Tetragonal RbVSe2 from first principles

RbVSe2 was built from RbMnSe2 (I-4m2) by replacing Mn by Co, then replacing Co by V.

Method
The geometry is from PBEsol (our DFT code, 420 eV cutoff) under symmetry constraints. Single-point runs followed with OFR2 (VASP). Values from the machine-learned potential SevenNet-0 and r2SCAN (our DFT code) follow a separate relaxation.

Computing times, on virtual CPUs of a shared Intel Xeon server
Method | k-points | One run
PBEsol (our DFT code) | 9×9×9 | 3.3 min on 1 CPU
r2SCAN (our DFT code) | 9×9×9 | 3.8 min on 1 CPU
OFR2 (VASP) | 9×9×9 | not given
HSE06 (our DFT code) | 7×7×7 | 2.6 min on 8 CPUs
SevenNet-0 | n/a | under 1 s on 1 CPU
PBEsol+DMFT (w2dynamics) | 10×10×10 | not given
One run is the wall time to compute the 4-atom cell from scratch, at fixed geometry with those k-points, plus any analysis of its bands, orbitals and charges, which differs between methods. DMFT's k-points and times are for primitive cells, which can have fewer atoms, and one run covers its bands and all the iterations of its loop.

OFR2 is an orbital-free form of r2SCAN, made for metals, which takes the density's Laplacian in place of the kinetic energy density. The density of states is a broadened average over interpolated bands, and can be 20% or more from the value at the Fermi level itself. Bulk RbVSe2 was computed with parallel spins. At its relaxed geometry under PBEsol, the lower of two antiparallel starts ends within 15 meV per magnetic atom, so the true order is left open.

Structure
The crystal is tetragonal (I-4m2). Its primitive cell in extended XYZ format, in Å:
4
Lattice="-4.0005 0 0 0 4.0005 0 2.0002 -2.0002 -6.8454" pbc="T T T"
V 0 2 -3.423
Se -2 2 -2.111
Se 0 0 -4.734
Rb 0 0 0

Properties
Formation energy (eV/atom): PBEsol gives −0.763, SevenNet-0 gives −0.831, r2SCAN gives −1.087
Spin moment per atom (μB): PBEsol gives 0.50, r2SCAN gives 0.50, OFR2 gives 0.50
Volume per atom (Å³): PBEsol gives 27.39, SevenNet-0 gives 29.34, r2SCAN gives 28.57
Bulk modulus (GPa): PBEsol gives 32, SevenNet-0 gives 22, r2SCAN gives 33
Density of states at E_F (states/eV per atom): PBEsol gives 0.46, r2SCAN gives 0.29, OFR2 gives 0.32
Shear modulus (GPa): PBEsol gives 15, SevenNet-0 gives 10, r2SCAN gives 16
Debye temperature from elasticity (K): PBEsol gives 203, SevenNet-0 gives 163, r2SCAN gives 209
Highest phonon at Γ (cm⁻¹): PBEsol gives 282, SevenNet-0 gives 215, r2SCAN gives 295

It has no band gap in PBEsol, and the states at the Fermi level are mainly V d and Se p. Dynamical mean-field theory (PBEsol+DMFT in w2dynamics; U = 4.9 eV and J = 0.64 eV on V d; a static U of 3 eV on Se p) describes the paramagnet at 600 K. Such results depend on U and J, and some true Mott insulators stay metals. The paramagnet is a bad metal, in which d electrons of V scatter too strongly to form quasiparticles, so it has no mass enhancement. It has unscreened d moments of up to 2.0 μB.

Stability
At 0 K, PBEsol finds no imaginary vibration at the zone centre.